Computed properties of AgNi2Al3 (P2/m)

AgNi2Al3 was built from AgCu2Al3 (P2/m; itself made from Cu by substitution) by replacing Cu by Ni.

Structure relaxed by r2SCAN in the program VASP. Relaxed separately: the machine-learned potential PET-OMat-S.

Computing times, on virtual CPUs of a shared Intel Xeon server
Method | k-points | One run
r2SCAN (VASP) | 8×13×6 | not given
r2SCAN (GPAW) | 8×13×6 | 2.8 min on 8 CPUs
LAK (VASP) | 8×13×6 | not given
PET-OMat-S | n/a | under 1 s on 1 CPU
One run is the wall time to compute the 6-atom cell from scratch, at fixed geometry with those k-points, plus any analysis of its bands, orbitals and charges, which differs between methods.

The properties listed below are for a state with no moment on Ni. The density of states is a broadened average over interpolated bands, and can be 20% or more from the value at the Fermi level itself.

The crystal is monoclinic (P2/m). Its primitive cell in extended XYZ format, in Å:
6
Lattice="4.2876 0 0.2251 0 2.8901 0 0.3244 0 6.4778" pbc="T T T"
Al 3.586 0 5.735
Al 1.026 0 0.968
Al 0.162 1.445 3.239
Ni 1.397 1.445 5.514
Ni 3.215 1.445 1.189
Ag 2.306 0 3.351

At 0 K, local-orbital LDA in the program CP2K finds no imaginary vibration at the zone centre.

Property | r2SCAN | PET-OMat-S
Formation energy (eV/atom) | −0.356 | −0.348
Volume per atom (Å³) | 13.34 | 13.69
Bulk modulus (GPa) | n/a | 128
Density of states at E_F (states/eV per atom) | 0.30 | n/a
Highest phonon at Γ (cm⁻¹) | n/a | 335

It has no band gap in r2SCAN, and the states at the Fermi level are mainly Ni d. The force field EAM has no result, as it relaxes the crystal to another structure.